Pb2CSn (Ama2)

Pb2CSn was built from Si2GeSn (Ama2; itself made from Si by substitution) by replacing Ge by C, then replacing Si by Pb.

Method
r2SCAN: meta-GGA DFT (VASP), gave the structure
PBEsol: plane-wave DFT (VASP), relaxed for itself
MACE-MPA-0: machine-learned potential, relaxed for itself

Computing times, on virtual CPUs of a shared Intel Xeon server
Method | k-points | One run
r2SCAN (VASP) | 11×6×6 | not given
r2SCAN (GPAW) | 11×6×6 | 4.4 min on 8 CPUs
PBEsol (VASP) | 11×6×6 | not given
LAK (VASP) | 11×6×6 | not given
mTASK (VASP) | 11×6×6 | not given
HSE06 (VASP) | 10×6×6 | not given
MACE-MPA-0 | n/a | under 1 s on 1 CPU
One run is the wall time to compute the 8-atom cell from scratch, at fixed geometry with those k-points, plus any analysis of its bands, orbitals and charges, which differs between methods. HSE06 (VASP) takes its exact exchange from every second k-point along each axis.

The cell's proportions changed by 39% as it relaxed. The formation energy's elemental references include diamond-cubic C. The density of states is a broadened average over interpolated bands, and can be 20% or more from the value at the Fermi level itself.

Structure
The crystal is orthorhombic (Ama2). Its primitive cell in fractional coordinates:
a, b, c = 3.684, 7.548, 7.548 Å; α, β, γ = 90.14°, 90°, 90°
Pb 0.75 0.5067 0.2441
Pb 0.75 0.2073 0.9017
Pb 0.25 0.2441 0.5067
Pb 0.25 0.9017 0.2073
C 0.75 0.7826 0.3603
C 0.25 0.3603 0.7826
Sn 0.75 0.8656 0.6318
Sn 0.25 0.6318 0.8656

Properties
Property | Method and value
Formation energy (eV/atom) | r2SCAN gives 0.710, PBEsol gives 0.753, MACE-MPA-0 gives 0.727
Volume per atom (Å³) | r2SCAN gives 26.23, PBEsol gives 25.31, MACE-MPA-0 gives 27.37
Density of states at E_F (states/eV per atom) | r2SCAN gives 0.30, PBEsol gives 0.34

It has no band gap in r2SCAN, and the states at the Fermi level are mainly Pb p and Sn p. It has none in HSE06 either.

Stability
At 0 K, MACE-MPA-0 finds almost no stiffness against one strain. In r2SCAN it is unstable against its elements.